Relaxed structures: TaSn2S6

Shear strain was applied to TaSn2S6 between [11-20] and [0001]. The strain is the decrease of the right angle between them, in hundredths of a radian. Indices refer to the conventional cell of the ordered crystal (R-3). On the hexagonal axes of the simpler crystal in which Ta and Sn aren't told apart, [0001] is of the type <0001> and [11-20] is of the type <10-10>. Only the atoms relaxed in the strained cells.

TaSn2S6 (R-3), +0.75% shear strain between [11-20] and [0001], relaxed in r2SCAN+rVV10:
{"group": "P-1", "cell": {"a": 6.344, "b": 6.344, "c": 6.891, "alpha": 89.82, "beta": 62.8, "gamma": 60.0}, "sites": [["S", "2i", 0.1567, 0.08, 0.2436], ["S", "2i", 0.1606, 0.2382, 0.7564], ["S", "2i", 0.4786, 0.6029, 0.7565], ["Sn", "2i", 0.3336, 0.3332, 0.9996], ["Ta", "1a", 0, 0, 0]]}

TaSn2S6 (R-3), +0.75% shear strain between [11-20] and [0001], relaxed in rVV10:
{"group": "P-1", "cell": {"a": 6.469, "b": 6.469, "c": 6.863, "alpha": 89.82, "beta": 62.09, "gamma": 60.0}, "sites": [["S", "2i", 0.1474, 0.083, 0.2513], ["S", "2i", 0.1654, 0.2318, 0.7487], ["S", "2i", 0.4801, 0.6043, 0.7488], ["Sn", "2i", 0.3339, 0.333, 0.9991], ["Ta", "1a", 0, 0, 0]]}

TaSn2S6 (R-3), +1.5% shear strain between [11-20] and [0001], relaxed in r2SCAN+rVV10:
{"group": "P-1", "cell": {"a": 6.344, "b": 6.344, "c": 6.871, "alpha": 62.92, "beta": 89.63, "gamma": 60.0}, "sites": [["S", "2i", 0.0785, 0.1582, 0.2436], ["S", "2i", 0.2397, 0.1591, 0.7563], ["S", "2i", 0.3956, 0.523, 0.2434], ["Sn", "2i", 0.3332, 0.3335, 0.9996], ["Ta", "1a", 0, 0, 0]]}

TaSn2S6 (R-3), +1.5% shear strain between [11-20] and [0001], relaxed in rVV10:
{"group": "P-1", "cell": {"a": 6.469, "b": 6.469, "c": 6.843, "alpha": 89.64, "beta": 62.2, "gamma": 60.0}, "sites": [["S", "2i", 0.1489, 0.0816, 0.2513], ["S", "2i", 0.164, 0.2333, 0.7486], ["S", "2i", 0.4785, 0.6059, 0.7489], ["Sn", "2i", 0.3338, 0.333, 0.9991], ["Ta", "1a", 0, 0, 0]]}

TaSn2S6 (R-3), +2.25% shear strain between [11-20] and [0001], relaxed in r2SCAN+rVV10:
{"group": "P-1", "cell": {"a": 6.344, "b": 6.344, "c": 6.851, "alpha": 89.45, "beta": 63.04, "gamma": 60.0}, "sites": [["S", "2i", 0.1575, 0.2413, 0.7563], ["S", "2i", 0.1598, 0.0769, 0.2436], ["S", "2i", 0.4754, 0.606, 0.7566], ["Sn", "2i", 0.3335, 0.3332, 0.9996], ["Ta", "1a", 0, 0, 0]]}

TaSn2S6 (R-3), +2.25% shear strain between [11-20] and [0001], relaxed in rVV10:
{"group": "P-1", "cell": {"a": 6.469, "b": 6.469, "c": 6.822, "alpha": 89.46, "beta": 62.32, "gamma": 60.0}, "sites": [["S", "2i", 0.1504, 0.08, 0.2513], ["S", "2i", 0.1625, 0.2348, 0.7486], ["S", "2i", 0.4769, 0.6074, 0.749], ["Sn", "2i", 0.3337, 0.3331, 0.9991], ["Ta", "1a", 0, 0, 0]]}
